Monoclinic MnCo3 from first principles

This crystal was derived from MnFe3 (P2/m; itself made from Fe by substitution) by replacing Fe by Co.

We optimised the atoms and lattice with plane-wave PBE in GPAW, keeping the symmetry.

Computing times, on virtual CPUs of a shared server
Method | k-points | One run
PBE (GPAW) | 14×9×8 | 4.4 min on 8 CPUs
One run is the wall time to compute the 4-atom cell from scratch, at fixed geometry with those k-points, plus any analysis of its bands, orbitals and charges, which differs between methods.

The density of states is a broadened average over interpolated bands, and can be 20% or more from the value at the Fermi level itself. The formation energy's elemental references include antiferromagnetic fcc Mn. The Fermi velocity is from interpolated bands, which at times puts it 10 to 20% too low. The spins were started parallel, and another order may lie lower.

Monoclinic, P2/m (No. 10), with a = 2.483 Å, b = 4.027 Å, c = 4.697 Å, β = 100.1°
Mn 1f (0, 1/2, 1/2)
Co 2m (0.251, 0, 0.248), 1e (1/2, 1/2, 0)

Property | PBE
Formation energy (eV/atom) | 0.088
Spin moment per atom (μB) | 2.05
Volume per atom (Å³) | 11.56
Density of states at E_F (states/eV per atom) | 1.17
Mean Fermi velocity (10⁵ m/s) | 2.5

It has no band gap in PBE, and the states at the Fermi level are mainly Co d. The machine-learned potential MACE-MPA-0 has no result, as it relaxes the crystal to another structure.

In PBE it is unstable against its elements.